La2MnO4 (Fmmm)

This crystal was built from La2NiO4 (Cmce) by replacing Ni by Mn.

The geometry is from r2SCAN (VASP, 520 eV cutoff) under symmetry constraints. Values from PBEsol (VASP) follow a separate relaxation.

Computing times, on virtual CPUs of a shared Intel Xeon server
Method | k-points | One run
r2SCAN (VASP) | 7×7×6 | not given
PBEsol (VASP) | 7×7×6 | not given
HSE06 (VASP) | 4×4×4 | not given
PBEsol+DMFT (w2dynamics) | 10×10×10 | 6.8 min on 8 CPUs
One run is the wall time to compute the 14-atom cell from scratch, at fixed geometry with those k-points, plus any analysis of its bands, orbitals and charges, which differs between methods. DMFT's k-points and times are for primitive cells, which can have fewer atoms, and one run covers its bands and all the iterations of its loop.

To within 0.02 Å, the relaxed crystal has the higher symmetry I4/mmm. A machine-learned potential finds that this structure, once disturbed, distorts and gains at least 62 meV per atom. In a test of crystals so near a higher symmetry, about one in twenty had stopped over 1 meV per atom short of its minimum. r2SCAN tends to overstate a metal's moments. The formation energy's elemental references include antiferromagnetic fcc Mn. The density of states is a broadened average over interpolated bands, and can be 20% or more from the value at the Fermi level itself. Bulk La2MnO4 was computed with parallel spins. At its relaxed geometry under PBEsol, one antiparallel start ends about 195 meV per magnetic atom higher, and no other order was tried. That test may not hold for r2SCAN, which finds much larger moments.

The crystal is orthorhombic (Fmmm). Its 14-atom cell in fractional coordinates:
a, b, c = 6.98, 6.98, 5.538 Å; α, β, γ = 90°, 90°, 133.24°
O 0.25 0.25 0.75
O 0.75 0.75 0.25
O 0.25 0.25 0.25
O 0.75 0.75 0.75
O 0.3197 0.6803 0.5
O 0.6803 0.3197 0.5
O 0.1803 0.8197 0
O 0.8197 0.1803 0
Mn 0.5 0.5 0.5
Mn 0 0 0
La 0.3585 0.6415 0
La 0.6415 0.3585 0
La 0.1415 0.8585 0.5
La 0.8585 0.1415 0.5

Formation energy (eV/atom): r2SCAN gives −3.155, PBEsol gives −2.853
Spin moment per atom (μB): r2SCAN gives 0.67, PBEsol gives 0.51
Volume per atom (Å³): r2SCAN gives 14.04, PBEsol gives 13.21
Density of states within 0.4 eV of E_F (states/eV per atom): r2SCAN gives 0.14, PBEsol gives 0.29

It has no band gap in r2SCAN, and the states at the Fermi level are mainly Mn d, La d and La f. PBEsol in the program GPAW has no result, as it didn't converge within the allowed steps. Dynamical mean-field theory (PBEsol+DMFT in w2dynamics; U = 6.8 eV and J = 0.76 eV on Mn d; a static U of 8 eV on O p; no 4f states) describes the paramagnet at 600 K. Such results depend on U and J, and some true Mott insulators stay metals. The paramagnet is a bad metal, in which d electrons of Mn scatter too strongly to form quasiparticles, so it has no mass enhancement. It has unscreened d moments of up to 4.6 μB.

At 0 K, the machine-learned potential CHGNet 0.3.0 finds it unstable, with imaginary vibration at the zone centre (down to 167i cm⁻¹).